Monoclinic Cd5BeS3Te3 from first principles

This crystal was derived from Cd5ZnS3Te3 (Cm; itself made from CdS by substitution) by replacing Zn by Be.

We optimised the atoms and lattice with plane-wave HSE06 in VASP, keeping the symmetry. For comparison we relaxed it with r2SCAN (VASP).

Computing times, on virtual CPUs of a shared Intel Xeon server
Method | k-points | One run
HSE06 (VASP) | 3×3×2 | not given
r2SCAN (VASP) | 6×6×3 | not given
GLLB-SC (GPAW) | 6×6×3 | 6.4 min on 2 CPUs
mTASK (VASP) | 6×6×3 | not given
TPSSh (VASP) | 3×3×2 | not given
One run is the wall time to compute the 12-atom cell from scratch, at fixed geometry with those k-points, plus any analysis of its bands, orbitals and charges, which differs between methods. Semilocal runs correct the energies, forces and stresses of HSE06 (VASP) for a coarse k-mesh, and a single run's time leaves them out.

Spin-orbit coupling is left out of the properties listed below, though the crystal holds Te. The formation energy's elemental references include the S8 molecule. The HSE06 k-mesh is coarse, which can put its gap about 0.1 eV off.

{"space_group": "Cm (No. 8)", "abc_angstrom": [16.074, 4.297, 9.97], "angles": [90, 104.96, 90], "sites": [["S", "2a", 0.9949, 0, 0.378], ["S", "2a", 0.9447, 0, 0.7145], ["S", "2a", 0.5878, 0, 0.0766], ["Be", "2a", 0.038, 0, 0.5958], ["Cd", "2a", 0.4093, 0, 0.2923], ["Cd", "2a", 0.1022, 0, 0.2243], ["Cd", "2a", 0.7818, 0, 0.5822], ["Cd", "2a", 0.7092, 0, 0.9536], ["Cd", "2a", 0.4586, 0, 0.862], ["Te", "2a", 0.2669, 0, 0.4024], ["Te", "2a", 0.6261, 0, 0.6664], ["Te", "2a", 0.3264, 0, 0.006]]}

Property | Method and value
Band gap (eV) | HSE06 gives 1.67, r2SCAN gives 1.22
Formation energy (eV/atom) | HSE06 gives −0.636, r2SCAN gives −0.655
Volume per atom (Å³) | HSE06 gives 27.72, r2SCAN gives 27.71

In HSE06 the gap is direct; the valence edge is mainly Te p; the conduction edge is mainly Cd s and S s. mTASK in the program VASP disagrees on the band gap, giving 2.29 eV. Local-orbital PBEsol in the program GPAW disagrees on the band gap, giving 0.68 eV.

At 0 K, the machine-learned potential MACE-MPA-0 finds no imaginary vibration in a supercell of 24 atoms.